Relaxed structures: CdZrO3

In CdZrO3, one Zr atom in 6 was replaced by Y, Nb or Hf. All runs used one cell of 30 atoms, in which the atoms and the lattice relaxed.

Y substituting for Zr in CdZrO3 (R3c), 1 in 6, relaxed in PBEsol (VASP):
30
Lattice="4.8231 -2.7846 0 -4.8231 -2.7846 0 0 0 -14.6959" pbc="T T T"
Cd -1.608 -2.785 -14.113
O 0.302 -3.803 -13.539
O 3.143 -3.406 -13.539
O 1.378 -1.144 -13.539
Zr 0 0 -12.537
Cd 1.608 -2.785 -11.692
O -1.306 -4.545 -11.138
O -3.283 -2.166 -11.138
O -0.234 -1.644 -11.138
Zr -1.608 -2.785 -10.113
Cd 0 0 -9.285
O -2.921 -3.802 -8.73
O -0.07 -3.413 -8.73
O -1.832 -1.139 -8.73
Zr 1.608 -2.785 -7.668
Cd -1.608 -2.785 -6.87
O 1.48 -4.381 -6.276
O 3.054 -2.097 -6.276
O 0.289 -1.876 -6.276
Y 0 0 -5.154
Cd 1.608 -2.785 -4.434
O -0.184 -3.856 -3.656
O -3.247 -3.481 -3.656
O -1.391 -1.016 -3.656
Zr -1.608 -2.785 -2.672
Cd 0 0 -1.913
O -1.82 -4.432 -1.239
O -0.075 -2.144 -1.239
O -2.929 -1.777 -1.239
Zr 1.608 -2.785 -0.258

Nb substituting for Zr in CdZrO3 (R3c), 1 in 6, spin-polarized, relaxed in PBEsol (VASP):
30
Lattice="4.8258 -2.7862 0 -4.8258 -2.7862 0 0 0 -14.2789" pbc="T T T"
Cd -1.609 -2.786 -13.691
O 0.306 -3.828 -13.22
O 3.162 -3.393 -13.22
O 1.357 -1.137 -13.22
Zr 0 0 -12.161
Cd 1.609 -2.786 -11.301
O -1.302 -4.537 -10.8
O -3.279 -2.177 -10.8
O -0.246 -1.645 -10.8
Zr -1.609 -2.786 -9.77
Cd 0 0 -8.889
O -2.904 -3.822 -8.385
O -0.064 -3.39 -8.385
O -1.858 -1.147 -8.385
Zr 1.609 -2.786 -7.383
Cd -1.609 -2.786 -6.485
O 1.277 -4.461 -6.025
O 3.225 -2.236 -6.025
O 0.324 -1.662 -6.025
Nb 0 0 -5.03
Cd 1.609 -2.786 -4.068
O -0.288 -3.971 -3.765
O -3.295 -3.338 -3.765
O -1.243 -1.05 -3.765
Zr -1.609 -2.786 -2.682
Cd 0 0 -1.772
O -1.869 -4.436 -1.362
O -0.05 -2.186 -1.362
O -2.908 -1.736 -1.362
Zr 1.609 -2.786 -0.28

Hf substituting for Zr in CdZrO3 (R3c), 1 in 6, relaxed in PBEsol (VASP):
30
Lattice="4.8039 -2.7735 0 -4.8039 -2.7735 0 0 0 -14.4722" pbc="T T T"
Cd -1.601 -2.774 -13.906
O 0.298 -3.797 -13.37
O 3.14 -3.391 -13.37
O 1.367 -1.133 -13.37
Zr 0 0 -12.329
Cd 1.601 -2.774 -11.486
O -1.304 -4.524 -10.951
O -3.266 -2.156 -10.951
O -0.234 -1.64 -10.951
Zr -1.601 -2.774 -9.913
Cd 0 0 -9.062
O -2.903 -3.798 -8.534
O -0.063 -3.389 -8.534
O -1.837 -1.134 -8.534
Zr 1.601 -2.774 -7.496
Cd -1.601 -2.774 -6.647
O 1.352 -4.421 -6.122
O 3.153 -2.166 -6.122
O 0.299 -1.734 -6.122
Hf 0 0 -5.087
Cd 1.601 -2.774 -4.258
O -0.239 -3.918 -3.734
O -3.273 -3.381 -3.734
O -1.292 -1.022 -3.734
Zr -1.601 -2.774 -2.698
Cd 0 0 -1.841
O -1.838 -4.413 -1.317
O -0.063 -2.159 -1.317
O -2.903 -1.749 -1.317
Zr 1.601 -2.774 -0.276
